Relaxed structures: Sr2LaInTe4

In Sr2LaInTe4, every La atom was replaced by Sc, Y or Lu. Each began in the structure of Sr2LaInTe4, and the atoms and the lattice relaxed within its symmetry.

Sr2LaInTe4 (P2/m), relaxed in PBEsol (VASP):
{"group": "P2/m", "cell": {"a": 7.846, "b": 4.647, "c": 8.222, "beta": 108.96}, "sites": [["In", "1g", 0.5, 0, 0.5], ["La", "1e", 0.5, 0.5, 0], ["Sr", "1a", 0, 0, 0], ["Sr", "1f", 0, 0.5, 0.5], ["Te", "2m", 0.2601, 0, 0.7579], ["Te", "2n", 0.2555, 0.5, 0.2415]]}

Sr2LaInTe4 (P2/m), relaxed in mBEEF (VASP):
{"group": "P2/m", "cell": {"a": 8.055, "b": 4.749, "c": 8.325, "beta": 108.78}, "sites": [["In", "1g", 0.5, 0, 0.5], ["La", "1e", 0.5, 0.5, 0], ["Sr", "1a", 0, 0, 0], ["Sr", "1f", 0, 0.5, 0.5], ["Te", "2m", 0.2594, 0, 0.7604], ["Te", "2n", 0.2537, 0.5, 0.2367]]}

Sr2LaInTe4 (P2/m), relaxed in HSE06 (VASP):
{"group": "P2/m", "cell": {"a": 7.998, "b": 4.714, "c": 8.303, "beta": 108.81}, "sites": [["In", "1g", 0.5, 0, 0.5], ["La", "1e", 0.5, 0.5, 0], ["Sr", "1a", 0, 0, 0], ["Sr", "1f", 0, 0.5, 0.5], ["Te", "2m", 0.2589, 0, 0.7601], ["Te", "2n", 0.2525, 0.5, 0.2377]]}

Sr2LaInTe4 (P2/m), relaxed in PBEsol+D3 (SIESTA):
{"group": "P2/m", "cell": {"a": 7.773, "b": 4.624, "c": 8.187, "beta": 109.13}, "sites": [["In", "1g", 0.5, 0, 0.5], ["La", "1e", 0.5, 0.5, 0], ["Sr", "1a", 0, 0, 0], ["Sr", "1f", 0, 0.5, 0.5], ["Te", "2m", 0.2574, 0, 0.7562], ["Te", "2n", 0.2541, 0.5, 0.2421]]}

Sr2ScInTe4 (P2/m), relaxed in PBEsol (VASP):
{"group": "P2/m", "cell": {"a": 7.614, "b": 4.45, "c": 8.006, "beta": 108.71}, "sites": [["In", "1g", 0.5, 0, 0.5], ["Sc", "1e", 0.5, 0.5, 0], ["Sr", "1a", 0, 0, 0], ["Sr", "1f", 0, 0.5, 0.5], ["Te", "2m", 0.2799, 0, 0.7734], ["Te", "2n", 0.2726, 0.5, 0.2356]]}

Sr2ScInTe4 (P2/m), relaxed in mBEEF (VASP):
{"group": "P2/m", "cell": {"a": 7.76, "b": 4.586, "c": 8.153, "beta": 108.68}, "sites": [["In", "1g", 0.5, 0, 0.5], ["Sc", "1e", 0.5, 0.5, 0], ["Sr", "1a", 0, 0, 0], ["Sr", "1f", 0, 0.5, 0.5], ["Te", "2m", 0.2784, 0, 0.775], ["Te", "2n", 0.2712, 0.5, 0.2311]]}

Sr2YInTe4 (P2/m), relaxed in PBEsol (VASP):
{"group": "P2/m", "cell": {"a": 7.717, "b": 4.545, "c": 8.127, "beta": 108.76}, "sites": [["In", "1g", 0.5, 0, 0.5], ["Sr", "1a", 0, 0, 0], ["Sr", "1f", 0, 0.5, 0.5], ["Te", "2m", 0.2699, 0, 0.766], ["Te", "2n", 0.2633, 0.5, 0.2384], ["Y", "1e", 0.5, 0.5, 0]]}

Sr2YInTe4 (P2/m), relaxed in mBEEF (VASP):
{"group": "P2/m", "cell": {"a": 7.909, "b": 4.657, "c": 8.246, "beta": 108.67}, "sites": [["In", "1g", 0.5, 0, 0.5], ["Sr", "1a", 0, 0, 0], ["Sr", "1f", 0, 0.5, 0.5], ["Te", "2m", 0.269, 0, 0.7682], ["Te", "2n", 0.2611, 0.5, 0.2341], ["Y", "1e", 0.5, 0.5, 0]]}

Sr2YInTe4 (P2/m), relaxed in HSE06 (VASP):
{"group": "P2/m", "cell": {"a": 7.845, "b": 4.621, "c": 8.23, "beta": 108.66}, "sites": [["In", "1g", 0.5, 0, 0.5], ["Sr", "1a", 0, 0, 0], ["Sr", "1f", 0, 0.5, 0.5], ["Te", "2m", 0.269, 0, 0.7686], ["Te", "2n", 0.2608, 0.5, 0.2339], ["Y", "1e", 0.5, 0.5, 0]]}

Sr2LuInTe4 (P2/m), relaxed in PBEsol (VASP):
{"group": "P2/m", "cell": {"a": 7.678, "b": 4.522, "c": 8.101, "beta": 108.67}, "sites": [["In", "1g", 0.5, 0, 0.5], ["Lu", "1e", 0.5, 0.5, 0], ["Sr", "1a", 0, 0, 0], ["Sr", "1f", 0, 0.5, 0.5], ["Te", "2m", 0.274, 0, 0.7703], ["Te", "2n", 0.2657, 0.5, 0.236]]}

Sr2LuInTe4 (P2/m), relaxed in mBEEF (VASP):
{"group": "P2/m", "cell": {"a": 7.803, "b": 4.623, "c": 8.248, "beta": 108.85}, "sites": [["In", "1g", 0.5, 0, 0.5], ["Lu", "1e", 0.5, 0.5, 0], ["Sr", "1a", 0, 0, 0], ["Sr", "1f", 0, 0.5, 0.5], ["Te", "2m", 0.275, 0, 0.7739], ["Te", "2n", 0.2663, 0.5, 0.231]]}

Sr2LuInTe4 (P2/m), relaxed in HSE06 (VASP):
{"group": "P2/m", "cell": {"a": 7.816, "b": 4.597, "c": 8.21, "beta": 108.62}, "sites": [["In", "1g", 0.5, 0, 0.5], ["Lu", "1e", 0.5, 0.5, 0], ["Sr", "1a", 0, 0, 0], ["Sr", "1f", 0, 0.5, 0.5], ["Te", "2m", 0.272, 0, 0.7717], ["Te", "2n", 0.2628, 0.5, 0.2321]]}

Sr2LuInTe4 (P2/m), relaxed in PBEsol+D3 (SIESTA):
{"group": "P2/m", "cell": {"a": 7.628, "b": 4.489, "c": 8.04, "beta": 108.77}, "sites": [["In", "1g", 0.5, 0, 0.5], ["Lu", "1e", 0.5, 0.5, 0], ["Sr", "1a", 0, 0, 0], ["Sr", "1f", 0, 0.5, 0.5], ["Te", "2m", 0.2715, 0, 0.7684], ["Te", "2n", 0.2641, 0.5, 0.2367]]}

Sr2LuInTe4 (P2/m), held on the lattice of Sr2LaInTe4, relaxed in r2SCAN (VASP):
{"group": "P2/m", "cell": {"a": 8.018, "b": 4.725, "c": 8.312, "beta": 108.85}, "sites": [["In", "1g", 0.5, 0, 0.5], ["Lu", "1e", 0.5, 0.5, 0], ["Sr", "1a", 0, 0, 0], ["Sr", "1f", 0, 0.5, 0.5], ["Te", "2m", 0.2726, 0, 0.7736], ["Te", "2n", 0.2631, 0.5, 0.2283]]}

Sr2LuInTe4 (P2/m), held on the lattice of Sr2LaInTe4, relaxed in PBEsol (VASP):
{"group": "P2/m", "cell": {"a": 7.846, "b": 4.647, "c": 8.222, "beta": 108.96}, "sites": [["In", "1g", 0.5, 0, 0.5], ["Lu", "1e", 0.5, 0.5, 0], ["Sr", "1a", 0, 0, 0], ["Sr", "1f", 0, 0.5, 0.5], ["Te", "2m", 0.2743, 0, 0.7728], ["Te", "2n", 0.2653, 0.5, 0.2317]]}

Sr2LuInTe4 (P2/m), held on the lattice of Sr2LaInTe4, relaxed in mBEEF (VASP):
{"group": "P2/m", "cell": {"a": 8.055, "b": 4.748, "c": 8.326, "beta": 108.78}, "sites": [["In", "1g", 0.5, 0, 0.5], ["Lu", "1e", 0.5, 0.5, 0], ["Sr", "1a", 0, 0, 0], ["Sr", "1f", 0, 0.5, 0.5], ["Te", "2m", 0.274, 0, 0.7752], ["Te", "2n", 0.2649, 0.5, 0.2258]]}

Sr2LuInTe4 (P2/m), held on the lattice of Sr2LaInTe4, relaxed in HSE06 (VASP):
{"group": "P2/m", "cell": {"a": 7.999, "b": 4.716, "c": 8.301, "beta": 108.83}, "sites": [["In", "1g", 0.5, 0, 0.5], ["Lu", "1e", 0.5, 0.5, 0], ["Sr", "1a", 0, 0, 0], ["Sr", "1f", 0, 0.5, 0.5], ["Te", "2m", 0.2721, 0, 0.7737], ["Te", "2n", 0.2623, 0.5, 0.2279]]}
